Crystal record: PrFeTl (Pnma)

The starting structure is that of NdNiSn (Pnma), with Nd replaced by Pr, Ni replaced by Fe, and Sn replaced by Tl.

Method
VASP relaxed the atoms and the lattice in PBE, with PBE PAW potentials (Fe_pv, Pr_3, Tl_d), a 520 eV cutoff, Gaussian smearing of 0.1 eV and 4×6×4 k-points along the computed cell's own vectors. The spins are collinear and spin–orbit coupling is left out, so no moment has an orbital part. An atom's moment is the part within a sphere round it, so the atoms' moments needn't add up to the cell's. In a test, such moments on V to Ni lay typically 0.2 to 0.4 μB from measured ordered moments. In a test, a search of spin orders like the one below ended with antiparallel spins for three in four known antiferromagnets, and with parallel ones for seven in eight ferromagnets.

Computing times, on virtual CPUs of a shared Intel Xeon server
Method | k-points | Work | Runs | Total CPU time
PBE (VASP) | 4×6×4 | 1 cell of 12 atoms, relaxed | 11 | 7.4 h
A total includes any relaxation, mostly from another method's geometry, and further runs for band edges, spin states, other properties or references, whose cells and meshes can differ.

The 4f electrons of Pr are frozen in the core, as in Pr³⁺, so no computed moment includes theirs. By Hund's rules the free ion has 3.2 μB, from spin and orbit together, and a crystal's field can lower that. The PBE formation energy is against the pure elements, each relaxed by the same method, and has no fitted corrections. In a test on known compounds, such values lay typically 0.05 eV per atom from measured enthalpies, and over 0.18 in one case of ten.

Structure
The crystal is orthorhombic (Pnma). Its 12-atom cell in POSCAR format:
PrFeTl
1.0
8.0257 0 0
0 4.879 0
0 0 7.3113
Fe Pr Tl
4 4 4
Direct
0.1376 0.75 0.0542
0.3624 0.25 0.5542
0.6376 0.75 0.4458
0.8624 0.25 0.9458
0.5286 0.25 0.1942
0.4714 0.75 0.8058
0.0286 0.25 0.3058
0.9714 0.75 0.6942
0.2034 0.25 0.8859
0.2966 0.75 0.3859
0.7034 0.25 0.6141
0.7966 0.75 0.1141

Spin moments in μB, without the 4f electrons of Pr, in the same order of atoms:
PBE: 2.47 2.47 2.47 2.47 −0.20 −0.20 −0.20 −0.20 −0.06 −0.06 −0.06 −0.06

Results
Net spin moment of the 12-atom cell, without the 4f electrons of Pr: PBE gives 8.14 μB
Formation energy: PBE gives 0.086 eV/atom
Volume: PBE gives 23.86 Å³ per atom

In PBE the state given has parallel spins, and no gap or one of under 0.1 eV. Its spins started with sizes of 3 μB on Fe. The crystal was first relaxed from a start with parallel spins, and two other patterns of signs were then tried at that geometry. The first state is the one given. The nearest other had antiparallel spins that cancel, and lay 5 meV per atom of Fe above it. So small a difference leaves the true order open. The relaxation kept the symmetry of the atoms and their starting spins. Any distortions of under 0.02 Å were then averaged out.

As the formation energy is positive, the crystal is unstable against its elements in this method.